La2In3Ge (Pmm2)

La2In3Ge was built from La2Zn3Ge (Pmm2) by replacing Zn by In.

How was it computed?
The DFT code relaxed the cell in r2SCAN, with the DFT code's soft PAW datasets, plane waves to 500 eV, Gaussian smearing of 0.1 eV. A copy was also relaxed with PBEsol.

Computing times, on virtual CPUs of a shared AMD EPYC server
Method | k-points | One run
r2SCAN | 9×9×5 | 1.9 min on 1 CPU
PBEsol | 9×9×5 | 61 s on 1 CPU
r2SCAN+SOC | 9×9×5 | 2 min on 2 CPUs
HSE06 | 7×7×4 | 94 s on 4 CPUs
One run is the wall time to compute the 6-atom cell from scratch, at fixed geometry with those k-points, plus any analysis of its bands, orbitals and charges, which differs between methods.

A machine-learned potential finds that this structure, once disturbed, distorts and gains at least 29 meV per atom. The plasma energy is the unscreened one, from the bands' slopes on the Fermi surface, which was sampled on a fine grid of its own, and not on the k-mesh. It is not the plasmon's energy, which is shifted by transitions between bands. Among metals that have been measured, Drude fits to optical data mostly come within 10% of such values for simple and noble metals. They are up to about 40% lower for transition metals and their compounds, and lower still for strongly correlated ones. The mean over directions is a root mean square. The product ρλ of resistivity and mean free path follows from the Fermi surface alone, which was sampled on a fine grid of its own, and not on the k-mesh. It assumes one mean free path λ for all electrons, and gives neither ρ nor λ by itself. The smaller it is, the less resistivity a thin film's or wire's surfaces add. As a guide to real films it is rough: among metals that have been measured, fits to resistivity against thickness match it for some, and are larger for most, at times tenfold. The mean over directions is a harmonic one.

Where are the atoms?
data_La2In3Ge
_symmetry_space_group_name_H-M 'Pmm2'
_symmetry_Int_Tables_number 25
_cell_length_a 4.448
_cell_length_b 4.682
_cell_length_c 8.048
_cell_angle_alpha 90
_cell_angle_beta 90
_cell_angle_gamma 90
loop_
_atom_site_label
_atom_site_fract_x
_atom_site_fract_y
_atom_site_fract_z
In1 0.5 0 0.3134
In2 0.5 0 0.6542
In3 0.5 0.5 0.8256
Ge1 0.5 0.5 0.1528
La1 0 0 0.9968
La2 0 0.5 0.4693

What does the calculation predict?
Method | Formation energy (eV/atom) | Volume per atom (Å³) | Drude plasma energy (mean over directions), in eV | Resistivity times mean free path, ρλ (mean over directions), in 10⁻¹⁶ Ω m²
r2SCAN | −0.666 | 27.94 | 3.17 | 25.0
PBEsol | −0.559 | 26.63 | 3.25 | 22.7

It has no band gap in r2SCAN, and the states at the Fermi level are mainly La d and In p. It has none in HSE06 either.

What is known of its stability?
At 0 K, PBEsol finds it unstable, with imaginary vibration at the zone centre (down to 49i cm⁻¹).